Relaxed structures: La2Fe2O3S2

Films of La2Fe2O3S2 with (100) faces were cut to different thicknesses. Each has the bulk's composition, and bare surfaces. The in-plane lattice was held at the bulk's, and all atoms relaxed.

La2Fe2O3S2 (I4/mmm), spin-polarized, relaxed in PBEsol:
{"group": "I4/mmm", "cell": {"a": 3.941, "c": 17.618}, "sites": [["Fe", "4c", 0, 0.5, 0], ["La", "4e", 0, 0, 0.1784], ["O", "2a", 0, 0, 0], ["O", "4d", 0, 0.5, 0.25], ["S", "4e", 0, 0, 0.4099]]}

The (100) surface of La2Fe2O3S2 (I4/mmm), 3.9 Å film, spin-polarized, relaxed in PBEsol:
18
Lattice="17.6176 0 0 0 3.941 0 0 0 14.9705" pbc="T T F"
S 1.618 1.971 5.32
S 15.999 1.971 5.32
Fe 0 0 5.38
O 5.185 0 6.835
O 12.432 0 6.835
Fe 0 1.971 6.981
La 2.92 0 7.219
La 14.697 0 7.219
O 0 0 7.425
O 8.809 1.971 7.546
La 5.889 1.971 7.752
La 11.729 1.971 7.752
Fe 8.809 0 7.99
O 3.624 1.971 8.135
O 13.994 1.971 8.135
Fe 8.809 1.971 9.59
S 7.191 0 9.651
S 10.427 0 9.651

The (100) surface of La2Fe2O3S2 (I4/mmm), 3.9 Å film, spin-polarized, relaxed in r2SCAN:
18
Lattice="18.0145 0 0 0 4.0273 0 0 0 14.9705" pbc="T T F"
S 1.667 2.014 5.339
S 16.347 2.014 5.339
Fe 0 0 5.392
O 5.29 0 6.845
O 12.725 0 6.845
Fe 0 2.014 6.973
La 3.016 0 7.225
La 14.998 0 7.225
O 0 0 7.434
O 9.007 2.014 7.537
La 5.991 2.014 7.745
La 12.024 2.014 7.745
Fe 9.007 0 7.997
O 3.718 2.014 8.125
O 14.297 2.014 8.125
S 7.34 0 9.631
S 10.675 0 9.631
Fe 9.007 2.014 9.578

The (100) surface of La2Fe2O3S2 (I4/mmm), 5.9 Å film, spin-polarized, relaxed in r2SCAN:
27
Lattice="18.0145 0 0 0 4.0273 0 0 0 16.941" pbc="T T F"
O 4.788 0 6.411
O 13.226 0 6.411
O 9.007 2.014 6.382
Fe 0 0 6.554
S 1.654 2.014 6.598
La 5.736 2.014 6.553
La 12.279 2.014 6.553
S 16.361 2.014 6.598
Fe 9.007 0 6.663
O 0 0 8.471
La 3.177 0 8.471
S 7.362 0 8.471
S 10.652 0 8.471
La 14.837 0 8.471
Fe 0 2.014 8.471
O 4.542 2.014 8.471
Fe 9.007 2.014 8.471
O 13.473 2.014 8.471
Fe 9.007 0 10.278
S 1.654 2.014 10.343
S 16.361 2.014 10.343
Fe 0 0 10.387
La 5.736 2.014 10.388
La 12.279 2.014 10.388
O 4.788 0 10.53
O 13.226 0 10.53
O 9.007 2.014 10.559

The (100) surface of La2Fe2O3S2 (I4/mmm), 7.9 Å film, spin-polarized, relaxed in PBEsol:
36
Lattice="17.6176 0 0 0 3.941 0 0 0 18.9116" pbc="T T F"
O 4.956 0 6.458
O 12.661 0 6.458
Fe 0 0 6.607
S 1.501 1.971 6.61
O 8.809 1.971 6.617
S 16.117 1.971 6.61
La 6.029 1.971 6.766
La 11.588 1.971 6.766
Fe 8.809 0 6.966
La 3.297 0 8.194
La 14.321 0 8.194
Fe 0 1.971 8.358
O 0 0 8.508
O 4.547 1.971 8.466
O 13.071 1.971 8.466
Fe 8.809 1.971 8.572
S 7.256 0 8.775
S 10.362 0 8.775
S 1.553 1.971 10.136
S 16.065 1.971 10.136
Fe 0 0 10.339
O 4.262 0 10.446
O 13.356 0 10.446
O 8.809 1.971 10.404
Fe 8.809 0 10.553
La 5.512 1.971 10.718
La 12.105 1.971 10.718
Fe 0 1.971 11.945
La 2.779 0 12.146
La 14.838 0 12.146
O 0 0 12.294
S 7.308 0 12.301
S 10.31 0 12.301
Fe 8.809 1.971 12.304
O 3.852 1.971 12.453
O 13.765 1.971 12.453

The (100) surface of La2Fe2O3S2 (I4/mmm), 7.9 Å film, spin-polarized, relaxed in r2SCAN (doubtful):
36
Lattice="18.0145 0 0 0 4.0273 0 0 0 18.9116" pbc="T T F"
O 4.958 0 6.399
O 13.056 0 6.399
Fe 0 0 6.506
S 1.675 2.014 6.476
O 9.007 2.014 6.479
S 16.339 2.014 6.476
La 5.985 2.014 6.671
La 12.029 2.014 6.671
Fe 9.007 0 6.833
La 3.355 0 8.205
La 14.659 0 8.205
Fe 0 2.014 8.152
O 4.599 2.014 8.44
O 13.416 2.014 8.44
O 0 0 8.459
Fe 9.007 2.014 8.512
S 7.338 0 8.6
S 10.676 0 8.6
S 1.669 2.014 10.311
S 16.345 2.014 10.311
Fe 0 0 10.4
O 4.409 0 10.471
O 13.606 0 10.471
O 9.007 2.014 10.453
La 5.652 2.014 10.707
La 12.362 2.014 10.707
Fe 9.007 0 10.76
Fe 0 2.014 12.079
La 3.022 0 12.241
La 14.992 0 12.241
O 0 0 12.433
S 7.332 0 12.436
S 10.682 0 12.436
Fe 9.007 2.014 12.405
O 4.049 2.014 12.512
O 13.965 2.014 12.512
